Computed properties of Co3Pt7 (C2/m)

The starting structure is a calculated one from the Alexandria database (agm003291129).

How was it computed?
We optimised the atoms and lattice with plane-wave PBEsol in VASP, keeping the symmetry. We then ran r2SCAN-L (VASP) and r2SCAN (Quantum ESPRESSO) on the result. For comparison we relaxed it with the machine-learned potential MACE-MPA-0.

Computing times, on virtual CPUs of a shared Intel Xeon server
Method | k-points | One run
PBEsol (VASP) | 9×9×6 | not given
r2SCAN-L (VASP) | 9×9×6 | not given
r2SCAN (Quantum ESPRESSO) | 9×9×6 | 1.9 h on 16 CPUs
MACE-MPA-0 | n/a | under 1 s on 1 CPU
PBEsol+DMFT (w2dynamics) | 10×6×10 | not given
One run is the wall time to compute the 10-atom cell from scratch, at fixed geometry with those k-points, plus any analysis of its bands, orbitals and charges, which differs between methods. DMFT's k-points and times are for primitive cells, which can have fewer atoms, and one run covers its bands and all the iterations of its loop.

r2SCAN-L is an orbital-free form of r2SCAN, which takes the density's Laplacian in place of the kinetic energy density. The density of states is a broadened average over interpolated bands, and can be 20% or more from the value at the Fermi level itself. The spins were started parallel, and another order may lie lower.

Where are the atoms?
The crystal is monoclinic (C2/m). Its primitive cell in POSCAR format:
Co3Pt7
1.0
6.8818 -1.9021 -0.0045
6.8818 1.9021 -0.0045
-1.0672 0 5.2827
Co Pt
3 7
Direct
0 0 0
0.2041 0.2041 0.5954
0.7959 0.7959 0.4046
0 0 0.5
0.201 0.201 0.1076
0.799 0.799 0.8924
0.396 0.396 0.694
0.604 0.604 0.306
0.4013 0.4013 0.1977
0.5987 0.5987 0.8023

What does the calculation predict?
Property | Method and value
Formation energy (eV/atom) | PBEsol gives −0.057, MACE-MPA-0 gives −0.067
Spin moment per atom (μB) | PBEsol gives 0.78, r2SCAN-L gives 0.80, r2SCAN gives 0.93
Volume per atom (Å³) | PBEsol gives 13.83, MACE-MPA-0 gives 14.48
Bulk modulus (GPa) | MACE-MPA-0 gives 251
Density of states at E_F (states/eV per atom) | PBEsol gives 1.21, r2SCAN-L gives 1.02, r2SCAN gives 0.81

It has no band gap in PBEsol, and the states at the Fermi level are mainly Pt d and Co d. Dynamical mean-field theory (PBEsol+DMFT in w2dynamics; U = 7.3 eV and J = 0.88 eV on Co d) describes the paramagnet at 600 K. Such results depend on U and J. The paramagnet is a metal whose quasiparticles are damped, so its mass enhancement is rough. It has a mass enhancement of 2.9 and unscreened d moments of up to 1.6 μB.

What is known of its stability?
At 0 K, MACE-MPA-0 finds no imaginary vibration in a supercell of 80 atoms.